Relaxed structures: SnSiO4

A uniaxial stress strained SnSiO4 along [100]. Positive strain is tensile. Indices refer to the conventional cell of the ordered crystal (P2). The atoms and the rest of the lattice relaxed, so that the only stress is the imposed one.

SnSiO4 (P2), -1.5% uniaxial strain along [100], relaxed in PBEsol:
{"group": "P2", "cell": {"a": 5.653, "b": 5.321, "c": 8.434, "beta": 98.14}, "sites": [["O", "2e", 0.0289, 0.1097, 0.7947], ["O", "2e", 0.1123, 0.5424, 0.6704], ["O", "2e", 0.2178, 0.7055, 0.0035], ["O", "2e", 0.2778, 0.1145, 0.5416], ["O", "2e", 0.3901, 0.7678, 0.3455], ["O", "2e", 0.4794, 0.2746, 0.8164], ["Si", "1d", 0.5, 0.9364, 0.5], ["Si", "2e", 0.2192, 0.2589, 0.7014], ["Sn", "1c", 0.5, 0.493, 0], ["Sn", "2e", 0.0752, 0.7618, 0.2089]]}

SnSiO4 (P2), +1.5% uniaxial strain along [100], relaxed in PBEsol:
{"group": "P2", "cell": {"a": 5.825, "b": 5.23, "c": 8.369, "beta": 98.1}, "sites": [["O", "2e", 0.0261, 0.1121, 0.7898], ["O", "2e", 0.1166, 0.5485, 0.6672], ["O", "2e", 0.213, 0.7035, 0.0042], ["O", "2e", 0.2833, 0.1116, 0.5424], ["O", "2e", 0.3882, 0.761, 0.3448], ["O", "2e", 0.4686, 0.2743, 0.8199], ["Si", "1d", 0.5, 0.9322, 0.5], ["Si", "2e", 0.2197, 0.2597, 0.7012], ["Sn", "1c", 0.5, 0.5079, 0], ["Sn", "2e", 0.0775, 0.7592, 0.2121]]}

SnSiO4 (P2), +3% uniaxial strain along [100], relaxed in PBEsol:
{"group": "P2", "cell": {"a": 5.911, "b": 5.19, "c": 8.335, "beta": 98.01}, "sites": [["O", "2e", 0.025, 0.1125, 0.7876], ["O", "2e", 0.1174, 0.5508, 0.6656], ["O", "2e", 0.2111, 0.7017, 0.0048], ["O", "2e", 0.2859, 0.1106, 0.5428], ["O", "2e", 0.3878, 0.7587, 0.3443], ["O", "2e", 0.4629, 0.2748, 0.8216], ["Si", "1d", 0.5, 0.9309, 0.5], ["Si", "2e", 0.2195, 0.26, 0.7013], ["Sn", "1c", 0.5, 0.5152, 0], ["Sn", "2e", 0.0793, 0.7577, 0.2139]]}

SnSiO4 (P2), +3% uniaxial strain along [100], other dimensions held, relaxed in PBEsol:
{"group": "P2", "cell": {"a": 5.911, "b": 5.273, "c": 8.407, "beta": 98.35}, "sites": [["O", "2e", 0.0315, 0.1025, 0.7886], ["O", "2e", 0.109, 0.5414, 0.6688], ["O", "2e", 0.2118, 0.6995, 0.0064], ["O", "2e", 0.2872, 0.1158, 0.5444], ["O", "2e", 0.3868, 0.7684, 0.3459], ["O", "2e", 0.4635, 0.2813, 0.8214], ["Si", "1d", 0.5, 0.939, 0.5], ["Si", "2e", 0.2187, 0.258, 0.7026], ["Sn", "1c", 0.5, 0.5148, 0], ["Sn", "2e", 0.0798, 0.7562, 0.2133]]}
